Relaxed structures: MgZn5O6

One point defect at a time was put into MgZn5O6: O vacancy (site 4 of 4); Zn vacancy (site 1 of 3); Zn vacancy (site 2 of 3). The perfect cell has 24 atoms. Its lattice was held, and the atoms relaxed.

A neutral O vacancy (site 4 of 4) in MgZn5O6 (R3), 24-atom cell, relaxed in PBE (VASP):
23
Lattice="-5.6937 0 0 -2.8468 -4.9309 0 2.8468 -1.6436 10.5702" pbc="T T T"
Zn -2.847 -4.931 0.02
Zn -5.694 -3.287 0.245
O -2.847 -1.644 2
O -2.847 -4.931 2.053
Zn -4.839 -4.804 2.579
Zn -1.741 -3.269 2.579
Zn -4.808 -1.789 2.579
O -4.752 -4.91 4.6
O -1.876 -3.291 4.6
O -4.759 -1.66 4.6
Mg -2.847 -4.931 5.196
Zn -2.847 -1.644 5.228
Zn 0 -3.287 5.32
O -2.847 -4.931 7.211
O 0 -3.287 7.344
O -2.847 -1.644 7.278
Zn -4.708 -4.949 7.955
Zn -1.932 -3.31 7.955
Zn 0.946 -1.603 7.955
O -4.709 -4.925 9.984
O -1.911 -3.321 9.984
O 0.926 -1.616 9.984
Mg 0 -3.287 10.565

A neutral Zn vacancy (site 1 of 3) in MgZn5O6 (R3), 24-atom cell, spin-polarized, relaxed in PBE (VASP):
23
Lattice="-5.6937 0 0 -2.8468 -4.9309 0 2.8468 -1.6436 10.5702" pbc="T T T"
O -2.864 -4.951 2.035
O -5.669 -3.293 2.007
O -2.856 -1.62 1.988
Zn -1.896 -3.271 2.592
Zn -4.733 -1.655 2.646
Zn -4.761 -4.937 2.667
O -1.905 -3.289 4.595
O -4.757 -1.637 4.629
O -4.752 -4.924 4.672
Mg -2.847 -4.92 5.268
Zn -0.017 -3.284 5.303
Zn -2.849 -1.645 5.279
O -2.58 -4.92 7.212
O -0.131 -3.049 7.242
O -2.974 -1.869 7.215
Zn -1.912 -3.292 7.969
Zn 0.955 -1.613 7.959
O 0.959 -1.664 9.947
O -1.884 -3.298 9.955
O -4.741 -4.945 10.193
Zn -2.852 -4.945 10.538
Mg 0.007 -3.292 10.554
Zn -2.837 -1.645 10.562

A neutral Zn vacancy (site 2 of 3) in MgZn5O6 (R3), 24-atom cell, spin-polarized, relaxed in PBE (VASP):
23
Lattice="-5.6937 0 0 -2.8468 -4.9309 0 2.8468 -1.6436 10.5702" pbc="T T T"
Mg -2.847 -1.644 0.024
O -5.694 -3.287 2.001
O -2.847 -1.644 2.01
O -2.847 -4.931 2.376
Zn -4.762 -4.933 2.644
Zn -1.891 -3.272 2.644
Zn -4.735 -1.658 2.644
O -4.778 -4.931 4.67
O -1.881 -3.259 4.67
O -4.728 -1.673 4.67
Mg -2.847 -4.931 5.163
Zn 0 -3.287 5.303
Zn -2.847 -1.644 5.298
O -2.847 -4.931 7.174
O 0 -3.287 7.287
O -2.847 -1.644 7.303
Zn -4.715 -4.943 7.942
Zn -1.924 -3.307 7.942
Zn 0.945 -1.612 7.942
O -4.62 -4.731 9.856
O -1.787 -3.495 9.856
O 0.714 -1.636 9.856
Zn -2.847 -4.931 10.55
